Relaxed structures: Li2S

One point defect at a time was put into Li2S: Li vacancy (3-fold site); Li vacancy (4-fold site). The perfect cell has 48 atoms. Its lattice was held, and the atoms relaxed.

Li2S (Pnma), relaxed in r2SCAN:
{"group": "Pnma", "cell": {"a": 6.291, "b": 3.802, "c": 7.223}, "sites": [["Li", "4c", 0.0205, 0.25, 0.1645], ["Li", "4c", 0.141, 0.25, 0.5722], ["S", "4c", 0.2449, 0.75, 0.3906]]}

A neutral Li vacancy (3-fold site) in Li2S (Pnma), 48-atom cell, relaxed in r2SCAN:
47
Lattice="-6.291 0 -7.2234 6.291 0 -7.2234 6.291 -7.6045 0" pbc="T T T"
Li -0.109 -0.992 -13.195
Li 2.981 -4.753 -12.096
S 4.761 -6.654 -11.63
S 4.713 -2.804 -11.602
Li 0.85 -2.918 -11.378
Li 7.214 -6.654 -11.282
Li 5.359 -4.726 -10.327
Li -0.932 -0.977 -10.327
S 1.452 -1.041 -10.056
S 1.544 -4.787 -10.049
Li 3.238 -2.884 -9.651
Li 3.296 -6.654 -9.645
Li 6.475 -6.654 -8.473
Li 6.433 -2.929 -8.426
Li 0.142 -2.774 -8.426
S 4.648 -4.77 -8.037
S -1.643 -0.934 -8.037
Li 8.656 -4.841 -7.868
S -1.509 -4.691 -7.937
S 4.782 -1.013 -7.937
Li 2.365 -0.862 -7.868
Li 2.221 -4.738 -7.727
Li -4.07 -0.965 -7.727
Li 4.011 -6.654 -6.732
Li 10.388 -6.654 -6.748
Li 4.033 -2.883 -6.673
Li -2.258 -2.821 -6.673
S 7.951 -6.654 -6.458
S 7.897 -2.926 -6.451
S 1.606 -2.777 -6.451
S 1.614 -6.654 -6.382
Li 6.135 -4.853 -6.053
Li -0.156 -0.851 -6.053
Li -0.109 -4.711 -5.972
Li 2.981 -0.95 -4.872
Li 3.043 -4.863 -4.682
Li -3.248 -0.84 -4.682
S 4.84 -6.654 -4.523
S 4.713 -2.899 -4.379
Li 7.208 -6.654 -4.163
Li 0.85 -2.785 -4.155
Li 5.335 -4.838 -3.032
Li -0.956 -0.866 -3.032
S 1.452 -4.663 -2.832
S 1.544 -0.917 -2.825
Li 3.238 -2.819 -2.427
Li 6.424 -6.654 -1.146

A neutral Li vacancy (3-fold site) in Li2S (Pnma), 48-atom cell, relaxed in PBEsol:
47
Lattice="-6.2316 0 -7.1758 6.2316 0 -7.1758 6.2316 -7.5333 0" pbc="T T T"
Li -0.127 -0.983 -13.085
Li 2.947 -4.712 -12.026
S 4.719 -6.592 -11.566
S 4.671 -2.78 -11.538
Li 0.848 -2.893 -11.292
Li 7.159 -6.592 -11.197
Li 5.308 -4.683 -10.265
Li -0.923 -0.967 -10.265
S 1.526 -4.743 -9.966
S 1.445 -1.031 -9.977
Li 3.276 -6.592 -9.564
Li 3.233 -2.854 -9.557
Li 6.42 -6.592 -8.424
Li 6.39 -2.889 -8.391
Li 0.159 -2.761 -8.391
S 4.605 -4.724 -7.996
S -1.627 -0.926 -7.996
S -1.491 -4.642 -7.896
S 4.74 -1.008 -7.896
Li 8.57 -4.792 -7.801
Li 2.339 -0.858 -7.801
Li 2.191 -4.695 -7.668
Li -4.04 -0.955 -7.668
Li 3.974 -6.592 -6.699
Li 10.299 -6.592 -6.714
Li 4.004 -2.856 -6.637
Li -2.228 -2.794 -6.637
S 7.877 -6.592 -6.399
S 7.826 -2.896 -6.393
S 1.595 -2.753 -6.393
S 1.594 -6.592 -6.328
Li 6.065 -4.799 -5.996
Li -0.167 -0.851 -5.996
Li -0.127 -4.667 -5.909
Li 2.947 -0.938 -4.85
Li 2.984 -4.792 -4.697
Li -3.247 -0.858 -4.697
S 4.783 -6.592 -4.509
S 4.671 -2.87 -4.362
Li 7.139 -6.592 -4.129
Li 0.848 -2.757 -4.116
Li 5.266 -4.798 -3.024
Li -0.966 -0.852 -3.024
S 1.445 -4.619 -2.801
S 1.526 -0.907 -2.791
Li 3.233 -2.796 -2.381
Li 6.385 -6.592 -1.164

A neutral Li vacancy (4-fold site) in Li2S (Pnma), 48-atom cell, relaxed in r2SCAN:
47
Lattice="-6.291 0 -7.2234 6.291 0 -7.2234 6.291 -7.6045 0" pbc="T T T"
Li -0.117 -0.965 -13.273
Li 3.006 -4.74 -12.014
S 4.771 -2.838 -11.655
S 4.715 -6.654 -11.595
Li 0.919 -2.863 -11.395
Li 7.136 -6.654 -11.336
Li 5.436 -4.724 -10.333
Li -0.855 -0.979 -10.333
S 1.574 -0.951 -10.081
S 1.548 -4.74 -10.013
Li 9.591 -6.654 -9.634
Li 3.312 -2.864 -9.64
Li 3.41 -6.654 -9.504
Li 0.165 -2.867 -8.417
Li 6.456 -2.837 -8.417
Li 6.279 -6.654 -8.321
S 4.709 -4.706 -8.08
S -1.582 -0.998 -8.08
S -1.622 -4.766 -8.006
S 4.669 -0.937 -8.006
Li 8.504 -4.756 -7.755
Li 2.213 -0.948 -7.755
Li 2.326 -4.819 -7.718
Li -3.965 -0.884 -7.718
Li 10.312 -6.654 -6.674
Li 4.041 -2.861 -6.711
Li -2.25 -2.843 -6.711
S 1.629 -2.872 -6.454
S 7.92 -2.832 -6.454
S 1.533 -6.654 -6.396
S 7.871 -6.654 -6.419
Li 5.941 -4.957 -5.997
Li -0.117 -4.738 -6.05
Li -0.35 -0.747 -5.997
Li 3.008 -4.955 -4.92
Li -3.283 -0.748 -4.92
Li 3.006 -0.963 -4.791
S 4.797 -6.654 -4.356
S 4.771 -2.865 -4.431
Li 0.919 -2.841 -4.172
Li 7.223 -6.654 -4.085
Li 5.407 -4.748 -3.074
Li -0.884 -0.955 -3.074
S 1.574 -4.753 -2.858
S 1.548 -0.964 -2.79
Li 3.312 -2.84 -2.417
Li 6.418 -6.654 -1.181

A neutral Li vacancy (4-fold site) in Li2S (Pnma), 48-atom cell, relaxed in PBEsol:
47
Lattice="-6.2316 0 -7.1758 6.2316 0 -7.1758 6.2316 -7.5333 0" pbc="T T T"
Li -0.136 -0.951 -13.164
Li 2.957 -4.697 -11.958
S 4.72 -2.811 -11.589
S 4.67 -6.592 -11.532
Li 7.076 -6.592 -11.254
Li 0.912 -2.835 -11.306
Li 5.372 -4.682 -10.271
Li -0.859 -0.968 -10.271
S 1.554 -0.942 -9.996
S 1.532 -4.697 -9.932
Li 9.517 -6.592 -9.555
Li 3.295 -2.84 -9.554
Li 3.38 -6.592 -9.429
Li 0.175 -2.837 -8.383
Li 6.406 -2.813 -8.383
Li 6.257 -6.592 -8.301
S -1.607 -4.719 -7.969
S 4.661 -4.669 -8.033
S -1.57 -0.981 -8.033
S 4.624 -0.931 -7.969
Li 2.295 -4.773 -7.655
Li 8.425 -4.712 -7.696
Li -3.937 -0.877 -7.655
Li 2.193 -0.938 -7.696
Li -2.224 -2.815 -6.676
Li 4.008 -2.834 -6.676
Li 10.226 -6.592 -6.641
S 7.807 -6.592 -6.362
S 1.608 -2.839 -6.396
S 7.839 -2.811 -6.396
S 1.516 -6.592 -6.343
Li 5.901 -4.888 -5.957
Li -0.136 -4.699 -5.988
Li -0.331 -0.762 -5.957
Li 2.977 -4.89 -4.894
Li -3.255 -0.76 -4.894
Li 2.957 -0.953 -4.783
S 4.72 -2.839 -4.413
S 4.746 -6.592 -4.347
Li 7.153 -6.592 -4.054
Li 0.912 -2.815 -4.13
Li 5.35 -4.706 -3.065
Li -0.882 -0.944 -3.065
S 1.554 -4.708 -2.82
S 1.532 -0.953 -2.756
Li 3.295 -2.81 -2.378
Li 6.376 -6.592 -1.197
